Relaxed structures: AuAl

The amount of Fe in AuAl was varied, by putting it in place of one Au atom in cells of 32, 16 and 8 atoms. In each cell the atoms and the lattice relaxed.

Fe substituting for Au in AuAl (Pnma), 6.25% Fe, spin-polarized, relaxed in r2SCAN:
32
Lattice="-6.4199 0 6.1219 6.2114 0 6.2441 -0.1043 6.9609 6.183" pbc="T T T"
Au -1.204 0.9 3.137
Al 2.59 1.006 4.161
Al -0.482 2.61 5.041
Au 1.851 2.61 6.143
Au 4.236 0.866 6.226
Au -2.058 0.91 6.262
Au -2.058 4.311 6.262
Al -5.98 0.918 7.256
Al 0.34 0.853 7.314
Al 0.34 4.368 7.314
Al -3.023 2.61 8.213
Al 3.496 2.61 8.189
Al -2.85 6.116 8.153
Fe -5.37 2.61 9.135
Au -1.342 0.873 9.299
Au 1.068 2.61 9.257
Au -1.342 4.348 9.299
Au 1.047 6.138 9.264
Au 5.007 4.321 9.382
Al -3.83 4.214 10.283
Al 2.586 0.844 10.402
Al 2.586 4.377 10.402
Al -0.643 2.61 11.237
Al -0.643 6.107 11.275
Al 5.673 6.075 11.336
Au 1.751 2.61 12.321
Au -2.184 4.355 12.348
Au -4.551 6.099 12.263
Au 1.764 6.083 12.325
Al 0.232 4.303 13.5
Al -2.954 6.066 14.336
Au 0.943 6.043 15.447

Fe substituting for Au in AuAl (Pnma), 6.25% Fe, spin-polarized, relaxed in PBEsol:
32
Lattice="-6.3924 0 6.0845 6.1843 0 6.2055 -0.104 6.9328 6.145" pbc="T T T"
Au -1.193 0.885 3.128
Al 2.543 0.999 4.134
Al -0.441 2.6 4.98
Au 1.867 2.6 6.114
Au -2.047 0.934 6.232
Au 4.208 0.872 6.196
Au -2.047 4.266 6.232
Al -5.932 0.956 7.242
Al 0.344 0.841 7.266
Al 0.344 4.358 7.266
Al 3.496 2.6 8.147
Al -2.833 6.084 8.093
Al -3.049 2.6 8.178
Fe -5.341 2.6 9.095
Au 1.049 2.6 9.173
Au 1.022 6.097 9.195
Au -1.347 0.878 9.251
Au -1.347 4.322 9.251
Au 4.992 4.315 9.334
Al -3.849 4.201 10.218
Al 2.576 0.838 10.328
Al 2.576 4.362 10.328
Al -0.636 2.6 11.161
Al -0.651 6.074 11.217
Al 5.637 6.059 11.278
Au 1.77 2.6 12.206
Au 1.768 6.043 12.236
Au -4.521 6.089 12.176
Au -2.184 4.327 12.28
Al 0.252 4.243 13.448
Al -2.937 6.049 14.238
Au 0.918 6.035 15.34

Fe substituting for Au in AuAl (Pnma), 6.25% Fe, spin-polarized, relaxed in HSE06:
32
Lattice="-6.4573 0 6.1411 6.2381 0 6.2538 -0.1096 6.921 6.1975" pbc="T T T"
Au -1.201 0.888 3.143
Al 2.606 0.991 4.173
Al -0.497 2.595 5.068
Au 4.245 0.86 6.236
Au 1.858 2.595 6.169
Au -2.087 0.901 6.294
Au -2.087 4.289 6.294
Al 0.329 0.845 7.329
Al -6.019 0.909 7.267
Al 0.329 4.345 7.329
Al -3.058 2.595 8.23
Al 3.512 2.595 8.209
Al -2.884 6.082 8.179
Fe -5.405 2.595 9.163
Au -1.349 0.871 9.322
Au 1.065 2.595 9.28
Au -1.349 4.319 9.322
Au 1.035 6.094 9.284
Au 5.037 4.303 9.397
Al -3.851 4.2 10.314
Al 2.611 0.835 10.418
Al 2.611 4.356 10.418
Al -0.653 2.595 11.265
Al -0.65 6.076 11.304
Al 5.698 6.036 11.361
Au 1.755 2.595 12.323
Au -4.575 6.06 12.287
Au 1.773 6.052 12.344
Au -2.212 4.331 12.377
Al 0.219 4.282 13.521
Al -2.993 6.03 14.377
Au 0.925 6.018 15.481

Fe substituting for Au in AuAl (Pnma), 12.5% Fe, spin-polarized, relaxed in r2SCAN:
16
Lattice="0 6.9893 0 0.1366 -3.4946 -6.0893 -6.3149 3.4946 -0.0276" pbc="T T T"
Au -1.826 0.946 -6.036
Au -1.826 4.296 -6.036
Al -5.703 0.891 -4.98
Al -5.703 4.351 -4.98
Al -2.595 -0.874 -4.155
Al -2.769 2.621 -4.07
Fe -5.117 2.621 -3.145
Au -1.073 0.88 -3.013
Au -1.073 4.362 -3.013
Au -5.011 6.116 -3.048
Al -3.566 0.972 -2.023
Al -3.566 4.27 -2.023
Al -0.487 2.621 -1.065
Al -0.38 6.116 -1.147
Au -4.352 2.621 -0.12
Au -4.378 6.116 -0.08

Fe substituting for Au in AuAl (Pnma), 12.5% Fe, spin-polarized, relaxed in PBEsol:
16
Lattice="0 6.6703 0 0.1486 -3.3352 -6.1816 -6.3688 3.3352 -0.0168" pbc="T T T"
Au -1.805 0.928 -6.114
Au -1.805 4.075 -6.114
Al -5.756 0.904 -5.007
Al -5.756 4.099 -5.007
Al -2.691 5.837 -4.232
Al -2.855 2.501 -4.131
Au -1.105 0.811 -3.068
Fe -5.14 2.501 -3.148
Au -1.105 4.192 -3.068
Au -5.089 5.837 -3.089
Al -3.567 0.937 -2.047
Al -3.567 4.065 -2.047
Al -0.297 5.837 -1.178
Al -0.469 2.501 -1.103
Au -4.372 2.501 -0.111
Au -4.382 5.837 -0.124

Fe substituting for Au in AuAl (Pnma), 12.5% Fe, spin-polarized, relaxed in HSE06 (doubtful):
16
Lattice="0 6.4854 0 0.215 -3.2427 -6.3993 -6.4792 3.2427 0.0486" pbc="T T T"
Au -1.802 0.808 -6.24
Au -1.802 4.056 -6.24
Al -5.85 0.781 -5.199
Al -5.85 4.083 -5.199
Al -2.754 2.432 -4.254
Al -2.862 5.675 -4.34
Au -1.059 0.72 -3.223
Fe -5.126 2.432 -3.201
Au -1.059 4.144 -3.223
Au -5.158 5.675 -3.1
Al -3.462 0.844 -2.037
Al -3.462 4.02 -2.037
Al -0.446 2.432 -1.175
Al -0.436 5.675 -1.149
Au -4.496 2.432 -0.192
Au -4.491 5.675 0

Fe substituting for Au in AuAl (Pnma), 25% Fe, spin-polarized, relaxed in r2SCAN:
8
Lattice="0 3.3474 0 -0.1353 0 6.0665 6.4326 0 0.0321" pbc="T T T"
Au 4.452 0.837 0.076
Al 0.473 0.837 1.178
Al 3.486 2.511 2.022
Fe 1.14 2.511 2.99
Au 5.224 0.837 3.095
Al 2.646 0.837 4.069
Al 5.929 2.511 4.976
Au 1.839 2.511 5.988

Fe substituting for Au in AuAl (Pnma), 25% Fe, spin-polarized, relaxed in PBEsol:
8
Lattice="0 3.2942 0 -0.1363 0 6.0343 6.4004 0 0.0301" pbc="T T T"
Au 4.439 0.824 0.067
Al 0.49 0.824 1.213
Al 3.446 2.471 2.019
Fe 1.124 2.471 2.969
Au 5.182 0.824 3.077
Al 2.585 0.824 4.027
Al 5.934 2.471 4.933
Au 1.857 2.471 5.953

Fe substituting for Au in AuAl (Pnma), 25% Fe, spin-polarized, relaxed in HSE06 (doubtful):
8
Lattice="0 3.4358 0 -0.0882 0 6.0837 6.3906 0 0.0811" pbc="T T T"
Au 4.388 0.859 0.104
Al 0.425 0.859 1.112
Al 3.559 2.577 2.048
Fe 1.169 2.577 2.982
Au 5.235 0.859 3.171
Al 2.66 0.859 4.133
Al 5.901 2.577 5.051
Au 1.87 2.577 6.058
